Relaxed structures: GeSi2

Biaxial strain was applied to GeSi2 in the (001) plane. Positive strain is tensile. Indices refer to the conventional cell of the ordered crystal (C2/m). On the cubic axes of the simpler crystal in which Si and Ge aren't told apart, (001) is of the type {311}. The atoms and the rest of the lattice relaxed, so that the only stress is the imposed one.

GeSi2 (C2/m), relaxed in PBEsol (GPAW):
{"group": "C2/m", "cell": {"a": 12.924, "b": 3.908, "c": 5.51, "beta": 115.18}, "sites": [["Ge", "4i", 0.0859, 0, 0.457], ["Si", "4i", 0.0837, 0.5, 0.2015], ["Si", "4i", 0.2479, 0.5, 0.1189]]}

GeSi2 (C2/m), -3% biaxial strain in the (001) plane, relaxed in PBEsol (GPAW):
{"group": "C2/m", "cell": {"a": 12.537, "b": 3.791, "c": 5.597, "beta": 114.65}, "sites": [["Ge", "4i", 0.0871, 0, 0.4589], ["Si", "4i", 0.0826, 0.5, 0.2008], ["Si", "4i", 0.249, 0.5, 0.1205]]}

GeSi2 (C2/m), -1.5% biaxial strain in the (001) plane, relaxed in PBEsol (GPAW):
{"group": "C2/m", "cell": {"a": 12.73, "b": 3.849, "c": 5.553, "beta": 114.92}, "sites": [["Ge", "4i", 0.0865, 0, 0.4579], ["Si", "4i", 0.0832, 0.5, 0.2012], ["Si", "4i", 0.2484, 0.5, 0.1197]]}

GeSi2 (C2/m), +1.5% biaxial strain in the (001) plane, relaxed in PBEsol (GPAW):
{"group": "C2/m", "cell": {"a": 12.982, "b": 3.967, "c": 5.468, "beta": 114.12}, "sites": [["Ge", "4i", 0.0855, 0, 0.7147], ["Si", "4i", 0.0841, 0.5, 0.9664], ["Si", "4i", 0.2475, 0.5, 0.3767]]}

GeSi2 (C2/m), +3% biaxial strain in the (001) plane, relaxed in PBEsol (GPAW):
{"group": "C2/m", "cell": {"a": 13.039, "b": 4.025, "c": 5.428, "beta": 113.01}, "sites": [["Ge", "4i", 0.0851, 0, 0.7148], ["Si", "4i", 0.0844, 0.5, 0.967], ["Si", "4i", 0.2471, 0.5, 0.3766]]}

GeSi2 (C2/m), +3% biaxial strain in the (001) plane, other dimensions held, relaxed in PBEsol (GPAW):
{"group": "C2/m", "cell": {"a": 13.092, "b": 4.025, "c": 5.54, "beta": 113.77}, "sites": [["Ge", "4i", 0.0853, 0, 0.715], ["Si", "4i", 0.0843, 0.5, 0.9667], ["Si", "4i", 0.2473, 0.5, 0.3767]]}
